Relaxed structures: Ga2BN2P

In Ga2BN2P, every Ga atom was replaced by Al or In. Each began in the structure of Ga2BN2P, and the atoms and the lattice relaxed within its symmetry.

Ga2BN2P (Imm2), relaxed in r2SCAN (VASP):
{"group": "Imm2", "cell": {"a": 3.207, "b": 9.318, "c": 4.673}, "sites": [["B", "2a", 0, 0, 0.0586], ["Ga", "4d", 0, 0.3212, 0.9685], ["N", "4d", 0, 0.1495, 0.2237], ["P", "2b", 0, 0.5, 0.3069]]}

Al2BN2P (Imm2), relaxed in PBEsol (VASP):
{"group": "Imm2", "cell": {"a": 3.145, "b": 9.15, "c": 4.64}, "sites": [["Al", "4d", 0, 0.3145, 0.0392], ["B", "2a", 0, 0, 0.9365], ["N", "4d", 0, 0.1534, 0.7699], ["P", "2b", 0, 0.5, 0.6953]]}

In2BN2P (Imm2), relaxed in PBEsol (VASP):
{"group": "Imm2", "cell": {"a": 3.411, "b": 9.679, "c": 5.123}, "sites": [["B", "2a", 0, 0, 0.9374], ["In", "4d", 0, 0.3253, 0.0326], ["N", "4d", 0, 0.139, 0.7895], ["P", "2b", 0, 0.5, 0.6684]]}

Al2BN2P (Imm2), held on the lattice of Ga2BN2P, relaxed in r2SCAN (VASP):
{"group": "Imm2", "cell": {"a": 3.207, "b": 9.318, "c": 4.673}, "sites": [["Al", "4d", 0, 0.3157, 0.9614], ["B", "2a", 0, 0, 0.0618], ["N", "4d", 0, 0.1545, 0.2307], ["P", "2b", 0, 0.5, 0.304]]}

Al2BN2P (Imm2), held on the lattice of Ga2BN2P, relaxed in PBEsol (VASP):
{"group": "Imm2", "cell": {"a": 3.196, "b": 9.282, "c": 4.667}, "sites": [["Al", "4d", 0, 0.315, 0.0393], ["B", "2a", 0, 0, 0.9364], ["N", "4d", 0, 0.1533, 0.7703], ["P", "2b", 0, 0.5, 0.6945]]}
